Cu2MnSiSe4 (I-42m)

The starting structure is a calculated one from the Alexandria database (agm002243073).

We optimised the atoms and lattice with plane-wave PBEsol in Quantum ESPRESSO, keeping the symmetry. We then ran the hybrid HSE06 (VASP) on the result. For comparison we relaxed it with the machine-learned potential MACE-MPA-0 and r2SCAN (VASP).

Computing times, on virtual CPUs of a shared AMD EPYC server
Method | k-points | One run
PBEsol (Quantum ESPRESSO) | 10×10×10 | 7.2 min on 16 CPUs
r2SCAN (VASP) | 10×10×10 | not given
HSE06 (VASP) | 5×5×5 | not given
MACE-MPA-0 | n/a | under 1 s on 1 CPU
PBEsol+DMFT (w2dynamics) | 6×6×6 | not given
One run is the wall time to compute the 8-atom cell from scratch, at fixed geometry with those k-points, plus any analysis of its bands, orbitals and charges, which differs between methods. DMFT's k-points and times are for primitive cells, which can have fewer atoms, and one run covers its bands and all the iterations of its loop.

The formation energy's elemental references include antiferromagnetic fcc Mn. The spins were started parallel, and another order may lie lower.

The crystal is tetragonal (I-42m). Its primitive cell in POSCAR format:
Cu2MnSiSe4
1.0
-2.7892 2.7892 5.3951
2.7892 -2.7892 5.3951
2.7892 2.7892 -5.3951
Si Mn Cu Se
1 1 2 4
Direct
0.5 0.5 0
0 0 0
0.25 0.75 0.5
0.75 0.25 0.5
0.1372 0.6077 0
0.3923 0.3923 0.5296
0.6077 0.1372 0
0.8628 0.8628 0.4704

Mn has 4 Se at 2.50 Å; Si has 4 Se at 2.31 Å; Cu has 4 Se at 2.38 Å.

Property | PBEsol | HSE06 | MACE-MPA-0 | r2SCAN
Band gap (eV) | 0.14 | 1.71 | n/a | 0.91
Formation energy (eV/atom) | −0.291 | n/a | −0.362 | n/a
Spin moment per atom (μB) | 0.62 | 0.62 | n/a | 0.62
Volume per atom (Å³) | 20.99 | n/a | 22.08 | 21.67
Bulk modulus (GPa) | n/a | n/a | 59 | n/a

The PBEsol gap is so narrow that the bands may be crossed or inverted. Dynamical mean-field theory (PBEsol+DMFT in w2dynamics; U = 6 eV and J = 0.76 eV on Mn d; a static U of 3 eV on Se p) describes the paramagnet at 600 K. Such results depend on U and J, and a gap is typically 0.6 eV off. The paramagnet is an insulator, whose gap is set by a wide band with few states. It has a gap of about 1.4 eV and unscreened d moments of up to 4.8 μB.

At 0 K, MACE-MPA-0 finds no imaginary vibration in a supercell of 64 atoms.